Relaxed structures: Li6UO6

In Li6UO6, every U atom was replaced by Mo, Te or W. Each began in the structure of Li6UO6, and the atoms and the lattice relaxed within its symmetry.

Li6UO6 (R-3), relaxed in PBEsol (our DFT code):
{"group": "R-3", "cell": {"a": 8.351, "c": 7.359}, "sites": [["Li", "18f", 0.0024, 0.3556, 0], ["O", "18f", 0.0858, 0.544, 0.8124], ["U", "3a", 0, 0, 0]]}

Li6UO6 (R-3), relaxed in r2SCAN (our DFT code):
{"group": "R-3", "cell": {"a": 8.367, "c": 7.353}, "sites": [["Li", "18f", 0.0013, 0.3558, 0], ["O", "18f", 0.0852, 0.5432, 0.8123], ["U", "3a", 0, 0, 0]]}

Li6UO6 (R-3), relaxed in B1WC (VASP):
{"group": "R-3", "cell": {"a": 8.329, "c": 7.338}, "sites": [["Li", "18f", 0.0016, 0.3555, 0], ["O", "18f", 0.087, 0.5443, 0.8124], ["U", "3a", 0, 0, 0]]}

Li6UO6 (R-3), relaxed in HSE06 (VASP):
{"group": "R-3", "cell": {"a": 8.348, "c": 7.345}, "sites": [["Li", "18f", 0.0017, 0.3557, 0.9998], ["O", "18f", 0.0874, 0.5445, 0.8123], ["U", "3a", 0, 0, 0]]}

Li6MoO6 (R-3), relaxed in PBEsol (our DFT code):
{"group": "R-3", "cell": {"a": 7.766, "c": 6.896}, "sites": [["Li", "18f", 0.0355, 0.7713, 0.6762], ["Mo", "3a", 0, 0, 0], ["O", "18f", 0.0569, 0.832, 0.1609]]}

Li6MoO6 (R-3), relaxed in r2SCAN (our DFT code):
{"group": "R-3", "cell": {"a": 7.777, "c": 6.913}, "sites": [["Li", "18f", 0.0337, 0.7691, 0.6756], ["Mo", "3a", 0, 0, 0], ["O", "18f", 0.0579, 0.8329, 0.1603]]}

Li6MoO6 (R-3), relaxed in MS-PBEl (VASP):
{"group": "R-3", "cell": {"a": 7.875, "c": 7.021}, "sites": [["Li", "18f", 0.0277, 0.7562, 0.6728], ["Mo", "3a", 0, 0, 0], ["O", "18f", 0.0656, 0.8388, 0.1572]]}

Li6MoO6 (R-3), relaxed in B1WC (VASP):
{"group": "R-3", "cell": {"a": 7.747, "c": 6.859}, "sites": [["Li", "18f", 0.035, 0.7708, 0.6749], ["Mo", "3a", 0, 0, 0], ["O", "18f", 0.0565, 0.8328, 0.1607]]}

Li6MoO6 (R-3), relaxed in HSE06 (VASP):
{"group": "R-3", "cell": {"a": 7.781, "c": 6.92}, "sites": [["Li", "18f", 0.0315, 0.7648, 0.6744], ["Mo", "3a", 0, 0, 0], ["O", "18f", 0.0603, 0.8359, 0.1586]]}

Li6TeO6 (R-3), relaxed in PBEsol (our DFT code) (doubtful):
{"group": "R-3", "cell": {"a": 8.094, "c": 7.195}, "sites": [["Li", "18f", 0.0075, 0.3548, 0.9999], ["O", "18f", 0.0999, 0.5534, 0.8146], ["Te", "3a", 0, 0, 0]]}

Li6TeO6 (R-3), relaxed in r2SCAN (our DFT code):
{"group": "R-3", "cell": {"a": 7.889, "c": 6.961}, "sites": [["Li", "18f", 0.0271, 0.7586, 0.6731], ["O", "18f", 0.0643, 0.8392, 0.1591], ["Te", "3a", 0, 0, 0]]}

Li6TeO6 (R-3), relaxed in B1WC (VASP):
{"group": "R-3", "cell": {"a": 7.856, "c": 6.906}, "sites": [["Li", "18f", 0.0304, 0.7639, 0.6732], ["O", "18f", 0.0611, 0.8377, 0.1603], ["Te", "3a", 0, 0, 0]]}

Li6TeO6 (R-3), relaxed in HSE06 (VASP):
{"group": "R-3", "cell": {"a": 7.938, "c": 7.042}, "sites": [["Li", "18f", 0.0163, 0.7376, 0.6711], ["O", "18f", 0.0782, 0.8503, 0.1533], ["Te", "3a", 0, 0, 0]]}

Li6WO6 (R-3), relaxed in PBEsol (our DFT code):
{"group": "R-3", "cell": {"a": 7.796, "c": 6.928}, "sites": [["Li", "18f", 0.0321, 0.7669, 0.6749], ["O", "18f", 0.0589, 0.8334, 0.1601], ["W", "3a", 0, 0, 0]]}

Li6WO6 (R-3), relaxed in r2SCAN (our DFT code):
{"group": "R-3", "cell": {"a": 7.804, "c": 6.941}, "sites": [["Li", "18f", 0.0302, 0.7642, 0.6742], ["O", "18f", 0.0602, 0.8346, 0.1593], ["W", "3a", 0, 0, 0]]}

Li6WO6 (R-3), relaxed in B1WC (VASP):
{"group": "R-3", "cell": {"a": 7.779, "c": 6.901}, "sites": [["Li", "18f", 0.032, 0.7671, 0.6738], ["O", "18f", 0.0585, 0.8336, 0.1602], ["W", "3a", 0, 0, 0]]}

Li6WO6 (R-3), relaxed in HSE06 (VASP):
{"group": "R-3", "cell": {"a": 7.822, "c": 6.967}, "sites": [["Li", "18f", 0.0273, 0.7585, 0.6728], ["O", "18f", 0.0639, 0.8378, 0.1577], ["W", "3a", 0, 0, 0]]}

Li6WO6 (R-3), held on the lattice of Li6UO6, relaxed in PBEsol (our DFT code):
{"group": "R-3", "cell": {"a": 8.351, "c": 7.359}, "sites": [["Li", "18f", 0.0014, 0.3486, 0], ["O", "18f", 0.1073, 0.5543, 0.8123], ["W", "3a", 0, 0, 0]]}

Li6WO6 (R-3), held on the lattice of Li6UO6, relaxed in r2SCAN (our DFT code):
{"group": "R-3", "cell": {"a": 8.368, "c": 7.353}, "sites": [["Li", "18f", 0.0006, 0.3487, 0], ["O", "18f", 0.1076, 0.5541, 0.8122], ["W", "3a", 0, 0, 0]]}

Li6WO6 (R-3), held on the lattice of Li6UO6, relaxed in B1WC (VASP):
{"group": "R-3", "cell": {"a": 8.329, "c": 7.338}, "sites": [["Li", "18f", 0.0002, 0.3486, 0], ["O", "18f", 0.1077, 0.5539, 0.8122], ["W", "3a", 0, 0, 0]]}

Li6WO6 (started in R-3), held on the lattice of Li6UO6, relaxed in HSE06 (VASP):
{"group": "R-3m", "cell": {"a": 8.349, "c": 7.345}, "sites": [["Li", "18f", 0, 0.3484, 0], ["O", "18h", 0.1078, 0.5539, 0.8119], ["W", "3a", 0, 0, 0]]}
